Relaxed structures: SnGe3

A uniaxial stress strained SnGe3 along [11-20]. Positive strain is tensile. Indices refer to the conventional cell of the ordered crystal (R-3m). On the cubic axes of the simpler crystal in which Ge and Sn aren't told apart, [11-20] is of the type <110>. The atoms and the rest of the lattice relaxed, so that the only stress is the imposed one.

SnGe3 (R-3m), relaxed in AM05 (VASP):
{"group": "R-3m", "cell": {"a": 4.191, "c": 41.151}, "sites": [["Ge", "6c", 0, 0, 0.0301], ["Ge", "6c", 0, 0, 0.2245], ["Ge", "6c", 0, 0, 0.2845], ["Sn", "6c", 0, 0, 0.4656]]}

SnGe3 (R-3m), relaxed in HSE12 (our DFT code):
{"group": "R-3m", "cell": {"a": 4.169, "c": 40.917}, "sites": [["Ge", "6c", 0, 0, 0.0301], ["Ge", "6c", 0, 0, 0.2244], ["Ge", "6c", 0, 0, 0.2844], ["Sn", "6c", 0, 0, 0.4656]]}

SnGe3 (R-3m), +1% uniaxial strain along [11-20], relaxed in r2SCAN (our DFT code):
{"group": "C2/m", "cell": {"a": 7.219, "b": 4.221, "c": 13.864, "beta": 100.19}, "sites": [["Ge", "4i", 0.0305, 0, 0.0904], ["Ge", "4i", 0.2151, 0.5, 0.1463], ["Ge", "4i", 0.2237, 0, 0.6736], ["Sn", "4i", 0.035, 0.5, 0.6038]]}

SnGe3 (R-3m), +1% uniaxial strain along [11-20], relaxed in PBEsol (our DFT code):
{"group": "C2/m", "cell": {"a": 7.202, "b": 4.214, "c": 13.854, "beta": 100.16}, "sites": [["Ge", "4i", 0.0305, 0, 0.0905], ["Ge", "4i", 0.2148, 0.5, 0.1461], ["Ge", "4i", 0.2238, 0, 0.6737], ["Sn", "4i", 0.0351, 0.5, 0.6034]]}

SnGe3 (R-3m), +1% uniaxial strain along [11-20], relaxed in HSE06 (our DFT code):
{"group": "C2/m", "cell": {"a": 7.225, "b": 4.224, "c": 13.869, "beta": 100.19}, "sites": [["Ge", "4i", 0.0305, 0, 0.0906], ["Ge", "4i", 0.2151, 0.5, 0.1464], ["Ge", "4i", 0.2236, 0, 0.6731], ["Sn", "4i", 0.035, 0.5, 0.6035]]}

SnGe3 (R-3m), +1% uniaxial strain along [11-20], relaxed in HSE12 (our DFT code):
{"group": "C2/m", "cell": {"a": 7.203, "b": 4.21, "c": 13.837, "beta": 100.18}, "sites": [["Ge", "4i", 0.0305, 0, 0.0905], ["Ge", "4i", 0.2152, 0.5, 0.1467], ["Ge", "4i", 0.2235, 0, 0.6729], ["Sn", "4i", 0.0349, 0.5, 0.6035]]}

SnGe3 (R-3m), +2% uniaxial strain along [11-20], relaxed in r2SCAN (our DFT code):
{"group": "C2/m", "cell": {"a": 7.199, "b": 4.263, "c": 13.853, "beta": 100.36}, "sites": [["Ge", "4i", 0.0308, 0, 0.0905], ["Ge", "4i", 0.2147, 0.5, 0.1462], ["Ge", "4i", 0.2229, 0, 0.6734], ["Sn", "4i", 0.0355, 0.5, 0.604]]}

SnGe3 (R-3m), +2% uniaxial strain along [11-20], relaxed in PBEsol (our DFT code):
{"group": "C2/m", "cell": {"a": 7.179, "b": 4.255, "c": 13.841, "beta": 100.33}, "sites": [["Ge", "4i", 0.031, 0, 0.0906], ["Ge", "4i", 0.2143, 0.5, 0.146], ["Ge", "4i", 0.2229, 0, 0.6734], ["Sn", "4i", 0.0357, 0.5, 0.6036]]}

SnGe3 (R-3m), +2% uniaxial strain along [11-20], relaxed in HSE06 (our DFT code):
{"group": "C2/m", "cell": {"a": 7.206, "b": 4.266, "c": 13.857, "beta": 100.37}, "sites": [["Ge", "4i", 0.0309, 0, 0.0907], ["Ge", "4i", 0.2147, 0.5, 0.1463], ["Ge", "4i", 0.2228, 0, 0.6729], ["Sn", "4i", 0.0355, 0.5, 0.6037]]}

SnGe3 (R-3m), +2% uniaxial strain along [11-20], relaxed in HSE12 (our DFT code):
{"group": "C2/m", "cell": {"a": 7.185, "b": 4.252, "c": 13.824, "beta": 100.35}, "sites": [["Ge", "4i", 0.0309, 0, 0.0907], ["Ge", "4i", 0.2148, 0.5, 0.1466], ["Ge", "4i", 0.2228, 0, 0.6727], ["Sn", "4i", 0.0354, 0.5, 0.6037]]}

SnGe3 (R-3m), +3% uniaxial strain along [11-20], relaxed in r2SCAN (our DFT code):
{"group": "C2/m", "cell": {"a": 7.179, "b": 4.305, "c": 13.843, "beta": 100.54}, "sites": [["Ge", "4i", 0.0312, 0, 0.0907], ["Ge", "4i", 0.2144, 0.5, 0.1462], ["Ge", "4i", 0.2221, 0, 0.6731], ["Sn", "4i", 0.0359, 0.5, 0.6042]]}

SnGe3 (R-3m), +3% uniaxial strain along [11-20], relaxed in PBEsol (our DFT code):
{"group": "C2/m", "cell": {"a": 7.157, "b": 4.297, "c": 13.831, "beta": 100.52}, "sites": [["Ge", "4i", 0.0314, 0, 0.0908], ["Ge", "4i", 0.2138, 0.5, 0.1459], ["Ge", "4i", 0.2221, 0, 0.6732], ["Sn", "4i", 0.0363, 0.5, 0.6038]]}

SnGe3 (R-3m), +3% uniaxial strain along [11-20], relaxed in AM05 (VASP):
{"group": "C2/m", "cell": {"a": 7.192, "b": 4.317, "c": 13.894, "beta": 100.5}, "sites": [["Ge", "4i", 0.0314, 0, 0.0908], ["Ge", "4i", 0.214, 0.5, 0.1463], ["Ge", "4i", 0.2218, 0, 0.6727], ["Sn", "4i", 0.0361, 0.5, 0.6037]]}

SnGe3 (R-3m), +3% uniaxial strain along [11-20], relaxed in HSE06 (our DFT code):
{"group": "C2/m", "cell": {"a": 7.187, "b": 4.308, "c": 13.845, "beta": 100.55}, "sites": [["Ge", "4i", 0.0312, 0, 0.0909], ["Ge", "4i", 0.2143, 0.5, 0.1462], ["Ge", "4i", 0.222, 0, 0.6726], ["Sn", "4i", 0.0359, 0.5, 0.6039]]}

SnGe3 (R-3m), +3% uniaxial strain along [11-20], relaxed in HSE12 (our DFT code):
{"group": "C2/m", "cell": {"a": 7.167, "b": 4.294, "c": 13.812, "beta": 100.53}, "sites": [["Ge", "4i", 0.0312, 0, 0.0909], ["Ge", "4i", 0.2144, 0.5, 0.1464], ["Ge", "4i", 0.222, 0, 0.6725], ["Sn", "4i", 0.0359, 0.5, 0.6039]]}

SnGe3 (R-3m), +3% uniaxial strain along [11-20], other dimensions held, relaxed in r2SCAN (our DFT code):
{"group": "C2/m", "cell": {"a": 7.239, "b": 4.305, "c": 13.876, "beta": 100.01}, "sites": [["Ge", "4i", 0.0309, 0, 0.0906], ["Ge", "4i", 0.2143, 0.5, 0.1463], ["Ge", "4i", 0.223, 0, 0.673], ["Sn", "4i", 0.0367, 0.5, 0.6042]]}

SnGe3 (R-3m), +3% uniaxial strain along [11-20], other dimensions held, relaxed in PBEsol (our DFT code):
{"group": "C2/m", "cell": {"a": 7.226, "b": 4.297, "c": 13.867, "beta": 100.0}, "sites": [["Ge", "4i", 0.031, 0, 0.0907], ["Ge", "4i", 0.2139, 0.5, 0.1461], ["Ge", "4i", 0.2231, 0, 0.6731], ["Sn", "4i", 0.037, 0.5, 0.6039]]}

SnGe3 (R-3m), +3% uniaxial strain along [11-20], other dimensions held, relaxed in HSE06 (our DFT code):
{"group": "C2/m", "cell": {"a": 7.244, "b": 4.308, "c": 13.881, "beta": 100.02}, "sites": [["Ge", "4i", 0.031, 0, 0.0908], ["Ge", "4i", 0.2143, 0.5, 0.1464], ["Ge", "4i", 0.2229, 0, 0.6726], ["Sn", "4i", 0.0367, 0.5, 0.604]]}

SnGe3 (R-3m), +3% uniaxial strain along [11-20], other dimensions held, relaxed in HSE12 (our DFT code):
{"group": "C2/m", "cell": {"a": 7.22, "b": 4.294, "c": 13.851, "beta": 100.01}, "sites": [["Ge", "4i", 0.0309, 0, 0.0908], ["Ge", "4i", 0.2143, 0.5, 0.1466], ["Ge", "4i", 0.2228, 0, 0.6725], ["Sn", "4i", 0.0366, 0.5, 0.6039]]}
